Trigonal RbGeVCl6 from first principles

The starting structure is a calculated one from the Alexandria database (agm005092373).

The DFT code relaxed the cell in PBEsol, with the DFT code's soft PAW datasets, plane waves to 420 eV, Gaussian smearing of 0.02 eV. That geometry also served for the hybrid HSE06. A copy was also relaxed with the machine-learned potential MACE-MPA-0+D3(BJ).

Computing times, on virtual CPUs of a shared Intel Xeon server
Method | k-points | One run
PBEsol | 5×5×4 | 2 min on 1 CPU
r2SCAN | 5×5×4 | 75 s on 2 CPUs
HSE06 | 3×3×2 | 4.7 min on 1 CPU
MACE-MPA-0+D3(BJ) | n/a | under 1 s on 1 CPU
PBEsol+DMFT (w2dynamics) | 6×6×6 | not given
One run is the wall time to compute the 9-atom cell from scratch, at fixed geometry with those k-points, plus any analysis of its bands, orbitals and charges, which differs between methods. Semilocal runs correct the energies, forces and stresses of HSE06 for a coarse k-mesh, and a single run's time leaves them out. DMFT's k-points and times are for primitive cells, which can have fewer atoms, and one run covers its bands and all the iterations of its loop.

The HSE06 k-mesh is coarse, which can put its gap about 0.1 eV off. Bulk RbGeVCl6 was computed with parallel spins. At its relaxed geometry under PBEsol, the lower of two antiparallel starts ends within 15 meV per magnetic atom, so the true order is left open.

Property | PBEsol | HSE06 | MACE-MPA-0+D3(BJ)
Band gap (eV) | 0.21 | 1.82 | n/a
Formation energy (eV/atom) | −1.334 | n/a | −1.461
Spin moment per atom (μB) | 0.22 | 0.22 | n/a
Volume per atom (Å³) | 29.23 | n/a | 29.97
Bulk modulus (GPa) | 18 | n/a | 15
Shear modulus (GPa) | 7 | n/a | 6

The PBEsol gap is so narrow that the bands may be crossed or inverted. Dynamical mean-field theory (PBEsol+DMFT in w2dynamics; U = 5.8 eV and J = 0.64 eV on V d; a static U of 4 eV on Cl p) describes the paramagnet at 600 K. Such results depend on U and J, and a gap is typically 0.6 eV off. The paramagnet is an insulator, whose states are 73% V d just below the gap and 86% just above. It has a gap of about 0.6 eV and unscreened d moments of up to 2.0 μB.

At 0 K, PBEsol finds no imaginary vibration at the zone centre, though r2SCAN in a DFT program finds it unstable against strain.

The crystal is trigonal (P312). Its primitive cell in POSCAR format:
RbGeVCl6
1.0
6.5142 0 0
-3.2571 5.6414 0
0 0 7.1587
Cl V Ge Rb
6 1 1 1
Direct
0.3798 0.0267 0.6898
0.9733 0.353 0.6898
0.647 0.6202 0.6898
0.9733 0.6202 0.3102
0.647 0.0267 0.3102
0.3798 0.353 0.3102
0.6667 0.3333 0.5
0.3333 0.6667 0.5
0 0 0

Rb has 6 Cl at 3.26 Å; V has 6 Cl at 2.37 Å; Ge has 6 Cl at 2.59 Å.